Relaxed structures: MgZn2O3

In MgZn2O3, one Mg atom in 4 was replaced by Li or Al. All runs used one cell of 24 atoms, in which the atoms and the lattice relaxed.

Li substituting for Mg in MgZn2O3 (P21/m), 1 in 4, spin-polarized, relaxed in r2SCAN (VASP):
24
Lattice="-5.181 -2.9976 0.0037 5.181 -2.9976 -0.0037 -0.0052 -2.9976 7.3441" pbc="T T T"
O 1.339 -3.747 0.013
O 3.877 -2.279 0.013
O -1.304 -2.218 0.016
O -3.898 -3.747 0.052
Zn -0.458 -3.747 1.169
Mg -3.018 -2.26 1.203
Mg 2.163 -2.236 1.199
Zn -0.438 -0.749 1.203
O 0.443 -5.232 2.437
O -2.18 -3.747 2.418
O 3 -3.747 2.419
O 0.443 -2.262 2.437
Zn 1.292 -6.745 3.689
Zn -1.309 -5.261 3.69
Zn 3.872 -5.231 3.686
Zn 1.313 -3.747 3.728
O -0.411 -6.745 4.871
O 2.151 -5.276 4.885
O -3.03 -5.216 4.888
O -0.451 -3.747 4.902
Zn 0.433 -8.244 6.144
Li -2.157 -6.745 6.12
Zn 0.433 -5.246 6.144
Mg -2.156 -3.747 6.115

Li substituting for Mg in MgZn2O3 (P21/m), 1 in 4, spin-polarized, relaxed in PBEsol (VASP):
24
Lattice="-5.1844 -2.9973 0.0088 5.1844 -2.9973 -0.0088 -0.0125 -2.9973 7.3472" pbc="T T T"
O -3.899 -3.747 0.048
O 1.338 -3.747 0.01
O 3.883 -2.276 0.009
O -1.302 -2.22 0.018
Zn -0.459 -3.747 1.169
Mg -3.021 -2.259 1.211
Mg 2.164 -2.237 1.202
Zn -0.435 -0.749 1.205
O 0.438 -5.229 2.44
O -2.181 -3.747 2.426
O 3.002 -3.747 2.424
O 0.438 -2.264 2.44
Zn 1.288 -6.744 3.691
Zn -1.311 -5.26 3.686
Zn 3.873 -5.231 3.677
Zn 1.31 -3.747 3.733
O -0.416 -6.744 4.877
O 2.145 -5.274 4.882
O -3.039 -5.216 4.891
O -0.458 -3.747 4.903
Zn 0.424 -8.243 6.147
Li -2.165 -6.744 6.119
Zn 0.424 -5.245 6.147
Mg -2.165 -3.747 6.115

Al substituting for Mg in MgZn2O3 (P21/m), 1 in 4, relaxed in r2SCAN (VASP):
24
Lattice="-5.2421 -3.0132 -0.01 5.2421 -3.0132 0.01 0.0141 -3.0132 7.3913" pbc="T T T"
O 1.355 -3.767 0.016
Mg 2.188 -5.269 1.241
Zn -0.419 -3.767 1.215
Mg 2.188 -2.264 1.241
Zn 4.809 -3.767 1.255
O 0.464 -5.287 2.441
O -2.204 -3.767 2.442
O 3.054 -3.767 2.404
O 0.464 -2.246 2.441
Zn -1.299 -5.267 3.663
Zn -3.933 -3.767 3.675
Zn 1.305 -3.767 3.723
Zn -1.299 -2.266 3.663
O -0.443 -3.767 4.95
O -0.578 -6.78 5.036
O -2.971 -5.374 5.046
O 2.271 -5.172 5.056
Mg -2.169 -3.767 6.142
Zn 0.446 -8.282 6.176
Al -2.176 -6.78 6.16
Zn 0.446 -5.277 6.176
O -3.759 -6.78 7.333
O -1.398 -5.365 7.291
O 3.844 -5.182 7.301

Al substituting for Mg in MgZn2O3 (P21/m), 1 in 4, relaxed in PBEsol (VASP):
24
Lattice="-5.2378 -3.0162 -0.0091 5.2378 -3.0162 0.0091 0.0129 -3.0162 7.3916" pbc="T T T"
O 1.35 -3.77 0.015
Mg 2.183 -5.275 1.247
Zn -0.421 -3.77 1.214
Mg 2.183 -2.266 1.247
Zn 4.805 -3.77 1.251
O 0.458 -5.293 2.446
O 3.054 -3.77 2.409
O 0.458 -2.248 2.446
O -2.204 -3.77 2.451
Zn 1.302 -6.786 3.697
Zn -1.298 -5.271 3.659
Zn 1.302 -3.77 3.725
Zn -1.298 -2.269 3.659
O -0.436 -3.77 4.947
O -0.567 -6.786 5.027
O -2.971 -5.377 5.038
O 2.267 -5.179 5.047
Mg -2.165 -3.77 6.138
Zn 0.446 -8.291 6.178
Al -2.173 -6.786 6.156
Zn 0.446 -5.282 6.178
O -3.763 -6.786 7.332
O -1.395 -5.37 7.292
O 3.843 -5.186 7.301
